Relaxed structures: Ge2InSbTe5

A uniaxial stress strained Ge2InSbTe5 along [1-100]. Positive strain is tensile. Indices refer to the conventional cell of the ordered crystal (P3m1). The atoms and the rest of the lattice relaxed, so that the only stress is the imposed one.

Ge2InSbTe5 (P3m1), relaxed in rev-vdW-DF2 (CP2K):
{"group": "P3m1", "cell": {"a": 4.287, "c": 17.633}, "sites": [["Ge", "1a", 0, 0, 0.3356], ["Ge", "1a", 0, 0, 0.6618], ["In", "1b", "1/3", "2/3", 0.1161], ["Sb", "1c", "2/3", "1/3", 0.8893], ["Te", "1a", 0, 0, 0.0049], ["Te", "1b", "1/3", "2/3", 0.4178], ["Te", "1b", "1/3", "2/3", 0.7878], ["Te", "1c", "2/3", "1/3", 0.207], ["Te", "1c", "2/3", "1/3", 0.5797]]}

Ge2InSbTe5 (P3m1), -1.6% uniaxial strain along [1-100], relaxed in r2SCAN+rVV10 (our DFT code):
{"group": "Cm", "cell": {"a": 7.171, "b": 4.231, "c": 17.534, "beta": 90.55}, "sites": [["Ge", "2a", 0.0006, 0, 0.6673], ["Ge", "2a", 0.4997, 0.5, 0.3348], ["In", "2a", 0.3328, 0, 0.8849], ["Sb", "2a", 0.1663, 0.5, 0.1108], ["Te", "2a", 0.001, 0, 0.9949], ["Te", "2a", 0.1664, 0.5, 0.7944], ["Te", "2a", 0.1665, 0.5, 0.4155], ["Te", "2a", 0.3326, 0, 0.2112], ["Te", "2a", 0.3341, 0, 0.5864]]}

Ge2InSbTe5 (P3m1), -1.6% uniaxial strain along [1-100], relaxed in rVV10 (our DFT code):
{"group": "Cm", "cell": {"a": 7.35, "b": 4.332, "c": 17.741, "beta": 90.35}, "sites": [["Ge", "2a", 0.0002, 0, 0.6627], ["Ge", "2a", 0.4999, 0.5, 0.3398], ["In", "2a", 0.3318, 0, 0.8832], ["Sb", "2a", 0.1664, 0.5, 0.1113], ["Te", "2a", 0.0024, 0, 0.9961], ["Te", "2a", 0.1661, 0.5, 0.7924], ["Te", "2a", 0.1661, 0.5, 0.4209], ["Te", "2a", 0.3329, 0, 0.212], ["Te", "2a", 0.3343, 0, 0.5815]]}

Ge2InSbTe5 (P3m1), -1.6% uniaxial strain along [1-100], relaxed in rev-vdW-DF2 (CP2K):
{"group": "Cm", "cell": {"a": 7.306, "b": 4.309, "c": 17.754, "beta": 90.56}, "sites": [["Ge", "2a", 0.0006, 0, 0.6645], ["Ge", "2a", 0.4994, 0.5, 0.338], ["In", "2a", 0.3328, 0, 0.8843], ["Sb", "2a", 0.1666, 0.5, 0.1105], ["Te", "2a", 0.0009, 0, 0.9951], ["Te", "2a", 0.1663, 0.5, 0.42], ["Te", "2a", 0.1664, 0.5, 0.7933], ["Te", "2a", 0.333, 0, 0.212], ["Te", "2a", 0.3339, 0, 0.5824]]}

Ge2InSbTe5 (P3m1), -0.8% uniaxial strain along [1-100], relaxed in r2SCAN+rVV10 (our DFT code):
{"group": "Cm", "cell": {"a": 7.23, "b": 4.219, "c": 17.482, "beta": 90.3}, "sites": [["Ge", "2a", 0.0002, 0, 0.6672], ["Ge", "2a", 0.4998, 0.5, 0.3349], ["In", "2a", 0.3334, 0, 0.8847], ["Sb", "2a", 0.1664, 0.5, 0.1109], ["Te", "2a", 0.0003, 0, 0.9949], ["Te", "2a", 0.1667, 0.5, 0.4156], ["Te", "2a", 0.1667, 0.5, 0.7944], ["Te", "2a", 0.333, 0, 0.2112], ["Te", "2a", 0.3335, 0, 0.5863]]}

Ge2InSbTe5 (P3m1), -0.8% uniaxial strain along [1-100], relaxed in rVV10 (our DFT code):
{"group": "Cm", "cell": {"a": 7.409, "b": 4.321, "c": 17.681, "beta": 90.14}, "sites": [["Ge", "2a", 0, 0, 0.3399], ["Ge", "2a", 0.5, 0.5, 0.6626], ["In", "2a", 0.3325, 0, 0.8831], ["Sb", "2a", 0.1665, 0.5, 0.1115], ["Te", "2a", 0.0014, 0, 0.9961], ["Te", "2a", 0.1664, 0.5, 0.7923], ["Te", "2a", 0.1664, 0.5, 0.421], ["Te", "2a", 0.3331, 0, 0.212], ["Te", "2a", 0.3337, 0, 0.5814]]}

Ge2InSbTe5 (P3m1), -0.8% uniaxial strain along [1-100], relaxed in rev-vdW-DF2 (CP2K):
{"group": "Cm", "cell": {"a": 7.365, "b": 4.297, "c": 17.691, "beta": 90.26}, "sites": [["Ge", "2a", 0.0002, 0, 0.6644], ["Ge", "2a", 0.4996, 0.5, 0.3381], ["In", "2a", 0.3332, 0, 0.8842], ["Sb", "2a", 0.1666, 0.5, 0.1106], ["Te", "2a", 0.0006, 0, 0.9951], ["Te", "2a", 0.1664, 0.5, 0.4201], ["Te", "2a", 0.1667, 0.5, 0.7932], ["Te", "2a", 0.3332, 0, 0.2121], ["Te", "2a", 0.3335, 0, 0.5822]]}

Ge2InSbTe5 (P3m1), +0.8% uniaxial strain along [1-100], relaxed in r2SCAN+rVV10 (our DFT code):
{"group": "Cm", "cell": {"a": 7.346, "b": 4.198, "c": 17.367, "beta": 90.2}, "sites": [["Ge", "2a", 0.0001, 0, 0.3351], ["Ge", "2a", 0.5, 0.5, 0.6666], ["In", "2a", 0.1662, 0.5, 0.8845], ["Sb", "2a", 0.3333, 0, 0.1112], ["Te", "2a", 0.0009, 0, 0.9951], ["Te", "2a", 0.1663, 0.5, 0.2115], ["Te", "2a", 0.1669, 0.5, 0.5858], ["Te", "2a", 0.3331, 0, 0.7943], ["Te", "2a", 0.3333, 0, 0.4158]]}

Ge2InSbTe5 (P3m1), +0.8% uniaxial strain along [1-100], relaxed in rVV10 (our DFT code):
{"group": "Cm", "cell": {"a": 7.529, "b": 4.304, "c": 17.555, "beta": 90.07}, "sites": [["Ge", "2a", 0.0002, 0, 0.3402], ["Ge", "2a", 0.4996, 0.5, 0.6624], ["In", "2a", 0.1656, 0.5, 0.8828], ["Sb", "2a", 0.3331, 0, 0.1117], ["Te", "2a", 0.002, 0, 0.9961], ["Te", "2a", 0.1665, 0.5, 0.212], ["Te", "2a", 0.167, 0.5, 0.5813], ["Te", "2a", 0.333, 0, 0.792], ["Te", "2a", 0.3331, 0, 0.4213]]}

Ge2InSbTe5 (P3m1), +0.8% uniaxial strain along [1-100], relaxed in rev-vdW-DF2 (CP2K):
{"group": "Cm", "cell": {"a": 7.484, "b": 4.278, "c": 17.576, "beta": 90.15}, "sites": [["Ge", "2a", 0.0001, 0, 0.6642], ["Ge", "2a", 0.4999, 0.5, 0.3383], ["In", "2a", 0.1659, 0.5, 0.8839], ["Sb", "2a", 0.3334, 0, 0.1108], ["Te", "2a", 0.0011, 0, 0.9952], ["Te", "2a", 0.1664, 0.5, 0.2122], ["Te", "2a", 0.1671, 0.5, 0.5821], ["Te", "2a", 0.333, 0, 0.4203], ["Te", "2a", 0.3331, 0, 0.793]]}

Ge2InSbTe5 (P3m1), +1.6% uniaxial strain along [1-100], relaxed in r2SCAN+rVV10 (our DFT code):
{"group": "Cm", "cell": {"a": 7.405, "b": 4.188, "c": 17.31, "beta": 90.36}, "sites": [["Ge", "2a", 0.0001, 0, 0.3353], ["Ge", "2a", 0.4998, 0.5, 0.6665], ["In", "2a", 0.1653, 0.5, 0.8843], ["Sb", "2a", 0.333, 0, 0.1113], ["Te", "2a", 0.0024, 0, 0.9951], ["Te", "2a", 0.1663, 0.5, 0.2115], ["Te", "2a", 0.1671, 0.5, 0.5857], ["Te", "2a", 0.3328, 0, 0.7942], ["Te", "2a", 0.3333, 0, 0.4159]]}

Ge2InSbTe5 (P3m1), +1.6% uniaxial strain along [1-100], relaxed in rVV10 (our DFT code):
{"group": "Cm", "cell": {"a": 7.589, "b": 4.294, "c": 17.498, "beta": 90.06}, "sites": [["Ge", "2a", 0.0006, 0, 0.3402], ["Ge", "2a", 0.4986, 0.5, 0.6624], ["In", "2a", 0.1643, 0.5, 0.8826], ["Sb", "2a", 0.3325, 0, 0.1118], ["Te", "2a", 0.0047, 0, 0.9962], ["Te", "2a", 0.1663, 0.5, 0.2122], ["Te", "2a", 0.1671, 0.5, 0.5814], ["Te", "2a", 0.3329, 0, 0.4212], ["Te", "2a", 0.333, 0, 0.7919]]}

Ge2InSbTe5 (P3m1), +1.6% uniaxial strain along [1-100], relaxed in rev-vdW-DF2 (CP2K):
{"group": "Cm", "cell": {"a": 7.543, "b": 4.27, "c": 17.508, "beta": 90.37}, "sites": [["Ge", "2a", 0.0002, 0, 0.664], ["Ge", "2a", 0.4994, 0.5, 0.3384], ["In", "2a", 0.1659, 0.5, 0.8837], ["Sb", "2a", 0.3332, 0, 0.111], ["Te", "2a", 0.0018, 0, 0.9953], ["Te", "2a", 0.1663, 0.5, 0.2124], ["Te", "2a", 0.1673, 0.5, 0.582], ["Te", "2a", 0.3327, 0, 0.4204], ["Te", "2a", 0.3332, 0, 0.7929]]}

Ge2InSbTe5 (P3m1), +1.6% uniaxial strain along [1-100], other dimensions held, relaxed in r2SCAN+rVV10 (our DFT code):
{"group": "Cm", "cell": {"a": 7.405, "b": 4.208, "c": 17.427, "beta": 90.0}, "sites": [["Ge", "2a", 0.0004, 0, 0.3348], ["Ge", "2a", 0.4992, 0.5, 0.667], ["In", "2a", 0.1652, 0.5, 0.8848], ["Sb", "2a", 0.3325, 0, 0.1108], ["Te", "2a", 0.0034, 0, 0.9953], ["Te", "2a", 0.1656, 0.5, 0.2101], ["Te", "2a", 0.1674, 0.5, 0.5868], ["Te", "2a", 0.3328, 0, 0.4148], ["Te", "2a", 0.3335, 0, 0.7956]]}

Ge2InSbTe5 (P3m1), +1.6% uniaxial strain along [1-100], other dimensions held, relaxed in rVV10 (our DFT code):
{"group": "Cm", "cell": {"a": 7.589, "b": 4.312, "c": 17.62, "beta": 90.0}, "sites": [["Ge", "2a", 0.0007, 0, 0.34], ["Ge", "2a", 0.4988, 0.5, 0.6626], ["In", "2a", 0.1642, 0.5, 0.8831], ["Sb", "2a", 0.3326, 0, 0.1114], ["Te", "2a", 0.0045, 0, 0.9963], ["Te", "2a", 0.1665, 0.5, 0.2109], ["Te", "2a", 0.1669, 0.5, 0.5821], ["Te", "2a", 0.3327, 0, 0.7932], ["Te", "2a", 0.3332, 0, 0.4204]]}

Ge2InSbTe5 (P3m1), +1.6% uniaxial strain along [1-100], other dimensions held, relaxed in rev-vdW-DF2 (CP2K):
{"group": "Cm", "cell": {"a": 7.543, "b": 4.286, "c": 17.641, "beta": 90.0}, "sites": [["Ge", "2a", 0.4992, 0.5, 0.338], ["Ge", "2a", 0.4999, 0.5, 0.6644], ["In", "2a", 0.1659, 0.5, 0.8842], ["Sb", "2a", 0.3326, 0, 0.1105], ["Te", "2a", 0.0033, 0, 0.9954], ["Te", "2a", 0.1655, 0.5, 0.211], ["Te", "2a", 0.1679, 0.5, 0.5829], ["Te", "2a", 0.3316, 0, 0.4194], ["Te", "2a", 0.334, 0, 0.7942]]}
